Relaxed structures: MgO

One point defect at a time was put into MgO: Mg vacancy; Li interstitial. The perfect cell has 54 atoms. Its lattice was held, and the atoms relaxed.

MgO (Fm-3m), relaxed in r2SCAN+rVV10:
{"group": "Fm-3m", "cell": {"a": 4.195}, "sites": [["Mg", "4a", 0, 0, 0], ["O", "4b", 0, 0, 0.5]]}

A neutral Mg vacancy in MgO (Fm-3m), 54-atom cell, spin-polarized, relaxed in r2SCAN+rVV10:
{"group": "Fm-3m", "cell": {"a": 12.586}, "sites": [["Mg", "24e", 0, 0, 0.1647], ["Mg", "32f", 0.1667, 0.1667, 0.1667], ["Mg", "48i", 0, 0.164, 0.336], ["O", "4a", 0, 0, 0], ["O", "24e", 0, 0, 0.3251], ["O", "32f", 0.1665, 0.1665, 0.3335], ["O", "48h", 0, 0.1665, 0.1665]]}

A neutral Mg vacancy in MgO (Fm-3m), 54-atom cell, spin-polarized, relaxed in rVV10:
{"group": "Fm-3m", "cell": {"a": 12.757}, "sites": [["Mg", "24e", 0, 0, 0.3352], ["Mg", "32f", 0.1666, 0.1666, 0.3334], ["Mg", "48h", 0, 0.1636, 0.1636], ["O", "4b", 0, 0, 0.5], ["O", "24e", 0, 0, 0.1756], ["O", "32f", 0.1665, 0.1665, 0.1665], ["O", "48i", 0, 0.1665, 0.3335]]}

A neutral Li interstitial in MgO (Fm-3m), 54-atom cell, relaxed in r2SCAN+rVV10:
{"group": "F-43m", "cell": {"a": 12.586}, "sites": [["Li", "4a", 0, 0, 0], ["Mg", "4c", 0.25, 0.25, 0.25], ["Mg", "16e", 0.0829, 0.0829, 0.5829], ["Mg", "16e", 0.0937, 0.0937, 0.9063], ["Mg", "24g", 0.083, 0.25, 0.75], ["Mg", "48h", 0.0835, 0.0835, 0.2505], ["O", "4d", 0.25, 0.25, 0.75], ["O", "16e", 0.0814, 0.0814, 0.0814], ["O", "16e", 0.0834, 0.0834, 0.4166], ["O", "24g", 0.0831, 0.25, 0.25], ["O", "48h", 0.0838, 0.0838, 0.7486]]}

A neutral Li interstitial in MgO (Fm-3m), 54-atom cell, relaxed in rVV10:
{"group": "F-43m", "cell": {"a": 12.757}, "sites": [["Li", "4d", 0.25, 0.25, 0.75], ["Mg", "4b", 0, 0, 0.5], ["Mg", "16e", 0.1559, 0.1559, 0.8441], ["Mg", "16e", 0.1671, 0.1671, 0.1671], ["Mg", "24f", 0, 0, 0.1671], ["Mg", "48h", 0.0005, 0.1665, 0.3335], ["O", "4a", 0, 0, 0], ["O", "16e", 0.1666, 0.1666, 0.3334], ["O", "16e", 0.1686, 0.1686, 0.6686], ["O", "24f", 0, 0, 0.3331], ["O", "48h", 0.0014, 0.1661, 0.1661]]}
